Computed properties of Ba2Sr2Ag4SbAs3 (Cm)

This crystal was derived from BaSrAg2Sb2 (P-3m1) by replacing 75% of the Sb by As in an ordered pattern.

Method
HSE06: hybrid DFT, gave the structure
r2SCAN: meta-GGA DFT, relaxed for itself
HISS: hybrid DFT, at the HSE06 geometry

Computing times, on virtual CPUs of a shared AMD EPYC server
Method | k-points | One run
HSE06 | 7×7×7 | 4.2 min on 16 CPUs
r2SCAN | 7×7×7 | 3.4 min on 4 CPUs
HISS | 4×4×4 | 1.9 min on 6 CPUs
One run is the wall time to compute the 12-atom cell from scratch, at fixed geometry with those k-points, plus any analysis of its bands, orbitals and charges, which differs between methods.

Spin-orbit coupling is left out of the properties listed below, though the crystal holds Sb. HISS is a doubly range-separated hybrid on PBE, with exact exchange only at middle range.

Structure
{"space_group": "Cm (No. 8)", "abc_angstrom": [19.284, 4.655, 8.067], "angles": [90, 114.72, 90], "sites": [["Sr", "2a", 0.2523, 0, 0.2461], ["Sr", "2a", 0.7519, 0, 0.7596], ["Ag", "2a", 0.133, 0, 0.8096], ["Ag", "2a", 0.634, 0, 0.2888], ["Ag", "2a", 0.869, 0, 0.2029], ["Ag", "2a", 0.3632, 0, 0.6965], ["As", "2a", 0.3713, 0, 0.0381], ["As", "2a", 0.8707, 0, 0.5374], ["As", "2a", 0.6295, 0, 0.961], ["Sb", "2a", 0.1303, 0, 0.4641], ["Ba", "2a", 0.9976, 0, 0.9923], ["Ba", "2a", 0.4973, 0, 0.5037]]}

Properties
Property | HSE06 | r2SCAN | HISS
Band gap (eV) | 0.42 | 0.18 | 0.73
Formation energy (eV/atom) | −0.898 | −0.924 | n/a
Volume per atom (Å³) | 27.41 | 27.29 | n/a

Stability
Its HSE06 energy of mixing from BaSrAg2Sb2 and BaSrAg2As2 in the P-3m1 structure is +9 meV/atom.